Relaxed structures: Cs2LiVS4

A uniaxial stress strained Cs2LiVS4 along [010]. Positive strain is tensile. The atoms and the rest of the lattice relaxed, so that the only stress is the imposed one.

Cs2LiVS4 (Fddd), -1.2% uniaxial strain along [010], relaxed in PBEsol (VASP):
{"group": "Fddd", "origin": 2, "cell": {"a": 5.815, "b": 13.47, "c": 24.156}, "sites": [["Cs", "16g", 0.125, 0.125, 0.3021], ["Li", "8b", 0.125, 0.125, 0.625], ["S", "32h", 0.0914, 0.2838, 0.4258], ["V", "8a", 0.125, 0.125, 0.125]]}

Cs2LiVS4 (Fddd), +1.2% uniaxial strain along [010], relaxed in PBEsol (VASP):
{"group": "Fddd", "origin": 2, "cell": {"a": 5.795, "b": 13.797, "c": 23.92}, "sites": [["Cs", "16g", 0.125, 0.125, 0.3032], ["Li", "8b", 0.125, 0.125, 0.625], ["S", "32h", 0.091, 0.2853, 0.4262], ["V", "8a", 0.125, 0.125, 0.125]]}

Cs2LiVS4 (Fddd), +2.4% uniaxial strain along [010], relaxed in PBEsol (VASP):
{"group": "Fddd", "origin": 2, "cell": {"a": 5.786, "b": 13.961, "c": 23.81}, "sites": [["Cs", "16g", 0.125, 0.125, 0.3037], ["Li", "8b", 0.125, 0.125, 0.625], ["S", "32h", 0.0909, 0.286, 0.4264], ["V", "8a", 0.125, 0.125, 0.125]]}

Cs2LiVS4 (Fddd), +2.4% uniaxial strain along [010], other dimensions held, relaxed in PBEsol (VASP):
{"group": "Fddd", "origin": 2, "cell": {"a": 5.805, "b": 13.961, "c": 24.036}, "sites": [["Cs", "16g", 0.125, 0.125, 0.3032], ["Li", "8b", 0.125, 0.125, 0.625], ["S", "32h", 0.0904, 0.2861, 0.4259], ["V", "8a", 0.125, 0.125, 0.125]]}
